Relaxed structures: NbWMo

Films of NbWMo with (010) faces were cut to different thicknesses. Each has the bulk's composition, and bare surfaces. Indices refer to the conventional cell of the ordered crystal (Fmm2). The in-plane lattice was held at the bulk's, and all atoms relaxed.

NbWMo (Fmm2), relaxed in PBE (VASP):
{"group": "Fmm2", "cell": {"a": 3.209, "b": 4.553, "c": 13.614}, "sites": [["Mo", "4a", 0, 0, 0.3359], ["Nb", "4a", 0, 0, 0.6671], ["W", "4a", 0, 0, 0.997]]}

The (010) surface of NbWMo (Fmm2), 4.6 Å film, relaxed in PBE (VASP):
6
Lattice="6.9934 -0.0001 0 -0.7361 3.1231 0 0 0 15.2765" pbc="T T F"
Nb 4.043 2.601 6.463
Mo 2.235 0.527 6.647
W 6.605 1.557 6.643
Mo 1.867 2.088 8.63
W 6.237 3.118 8.633
Nb 4.411 1.04 8.814

The (010) surface of NbWMo (Fmm2), 6.8 Å film, relaxed in PBE (VASP):
9
Lattice="6.9934 -0.0001 0 -0.7361 3.1231 0 0 0 17.553" pbc="T T F"
Nb 4.055 2.604 6.456
Mo 2.156 0.508 6.592
W -0.319 1.573 6.599
W 0.014 0.003 8.776
Nb 4.405 1.038 8.776
Mo 1.834 2.081 8.776
Mo 2.156 0.508 10.961
W -0.319 1.573 10.954
Nb 4.055 2.604 11.097

The (010) surface of NbWMo (Fmm2), 9.1 Å film, relaxed in PBE (VASP):
12
Lattice="6.9934 -0.0001 0 -0.7361 3.1231 0 0 0 19.8295" pbc="T T F"
Nb 4.057 2.605 6.481
Mo 2.161 0.509 6.606
W -0.324 1.572 6.613
W 0.024 0.006 8.774
Nb 4.408 1.039 8.761
Mo 1.82 2.077 8.769
Mo 2.188 0.516 11.06
W -0.344 1.567 11.055
Nb 4.04 2.6 11.069
W 0.044 0.01 13.217
Mo 1.793 2.071 13.223
Nb 4.425 1.043 13.349

The (010) surface of NbWMo (Fmm2), 11.4 Å film, relaxed in PBE (VASP):
15
Lattice="6.9934 -0.0001 0 -0.7361 3.1231 0 0 0 22.106" pbc="T T F"
Nb 4.057 2.605 6.471
Mo 2.158 0.509 6.596
W -0.318 1.573 6.609
W 0.025 0.006 8.776
Nb 4.408 1.039 8.765
Mo 1.82 2.077 8.769
Mo 2.169 0.511 11.053
W -0.325 1.572 11.053
Nb 4.039 2.6 11.053
W 0.025 0.006 13.33
Nb 4.408 1.039 13.341
Mo 1.82 2.077 13.337
Mo 2.158 0.509 15.51
W -0.318 1.573 15.497
Nb 4.057 2.605 15.635
